ZrPtP2Cl2 (P2/m)

ZrPtP2Cl2 was built from ZrPtAs2Cl2 (P2/m; itself made from PtSe2 by substitution) by replacing As by P.

Method
PBE: plane-wave DFT (VASP), gave the structure
MACE-MPA-0: machine-learned potential, relaxed for itself

Computing times, on virtual CPUs of a shared server
Method | k-points | One run
PBE (VASP) | 6×9×7 | 1.7 min on 1 CPU
r2SCAN (VASP) | 6×9×7 | 4.1 min on 2 CPUs
MACE-MPA-0 | n/a | under 1 s on 1 CPU
One run is the wall time to compute the 6-atom cell from scratch, at fixed geometry with those k-points, plus any analysis of its bands, orbitals and charges, which differs between methods.

A machine-learned potential finds that this structure, once disturbed, distorts and gains at least 165 meV per atom. The density of states is a broadened average over interpolated bands, and can be 20% or more from the value at the Fermi level itself. The orbitals' densities at the program's own Fermi level add up to more than the PBE density of states. Two such values in three are over 10% too low, and some by half. The formation energy's elemental references include orthorhombic P.

Structure
data_ZrPtP2Cl2
_symmetry_space_group_name_H-M 'P2/m'
_symmetry_Int_Tables_number 10
_cell_length_a 6.004
_cell_length_b 3.908
_cell_length_c 6.164
_cell_angle_alpha 90
_cell_angle_beta 119.12
_cell_angle_gamma 90
loop_
_atom_site_label
_atom_site_fract_x
_atom_site_fract_y
_atom_site_fract_z
Cl1 0.2454 0 0.4591
P1 0.7074 0.5 0.0483
Zr1 0 0 0
Pt1 0 0.5 0.5

Properties
Formation energy (eV/atom): PBE gives −0.472, MACE-MPA-0 gives −0.561
Volume per atom (Å³): PBE gives 21.06, MACE-MPA-0 gives 20.90
Density of states at E_F (states/eV per atom): PBE gives 0.29

It has no band gap in PBE.

Stability
At 0 K, MACE-MPA-0 finds it unstable, with imaginary vibration at the zone centre (down to 160i cm⁻¹).